Relaxed structures: HoRu2Ge2

In HoRu2Ge2, every Ho atom was replaced by Y or La. Each began in the structure of HoRu2Ge2, and the atoms and the lattice relaxed within its symmetry.

LaRu2Ge2 (I4/mmm), held on the lattice of HoRu2Ge2, relaxed in PBEsol:
{"group": "I4/mmm", "cell": {"a": 4.209, "c": 9.817}, "sites": [["Ge", "4e", 0, 0, 0.3685], ["La", "2a", 0, 0, 0], ["Ru", "4d", 0, 0.5, 0.25]]}
